Crystal record: LiPbAs (P4/nmm)

LiPbAs was derived from LiPbSb (P4/nmm) by replacing Sb by As.

How was it computed?
PBEsol: plane-wave DFT (VASP), gave the structure
PET-OMAD-S+D3(BJ): machine-learned potential, relaxed for itself
r2SCAN: meta-GGA DFT (VASP), relaxed for itself

Computing times, on virtual CPUs of a shared Intel Xeon server
Method | k-points | One run
PBEsol (VASP) | 5×5×4 | 32 s on 1 CPU
r2SCAN (VASP) | 5×5×4 | 77 s on 1 CPU
mBEEF (VASP) | 5×5×4 | 1.8 min on 1 CPU
PET-OMAD-S+D3(BJ) | n/a | under 1 s on 1 CPU
One run is the wall time to compute the 6-atom cell from scratch, at fixed geometry with those k-points, plus any analysis of its bands, orbitals and charges, which differs between methods.

Spin-orbit coupling is left out of the properties listed below, though the crystal holds Pb.

What does the calculation predict?
Property | Method and value
Band gap (eV) | PBEsol gives 0.00, r2SCAN gives 0.35
Formation energy (eV/atom) | PBEsol gives −0.345, PET-OMAD-S+D3(BJ) gives −0.359, r2SCAN gives −0.437
Volume per atom (Å³) | PBEsol gives 21.43, PET-OMAD-S+D3(BJ) gives 20.29, r2SCAN gives 22.11
Bulk modulus (GPa) | PBEsol gives 48, PET-OMAD-S+D3(BJ) gives 49
Harmonic-mean electron mass (m_e) | r2SCAN gives 0.155
Harmonic-mean hole mass (m_e) | r2SCAN gives 0.14

It has no band gap in PBEsol.

What is known of its stability?
At 0 K, PBEsol finds no imaginary vibration at the zone centre.

Where are the atoms?
The crystal is tetragonal (P4/nmm). Its primitive cell in JSON:
{"lattice_angstrom": [[4.4111, 0.0, 0.0], [0.0, 4.4111, 0.0], [0.0, 0.0, 6.6082]], "species": ["Li", "Li", "As", "As", "Pb", "Pb"], "fractional": [[0.0, 0.0, 0.0], [0.5, 0.5, 0.0], [0.5, 0.0, 0.7667], [0.0, 0.5, 0.2333], [0.5, 0.0, 0.3313], [0.0, 0.5, 0.6687]]}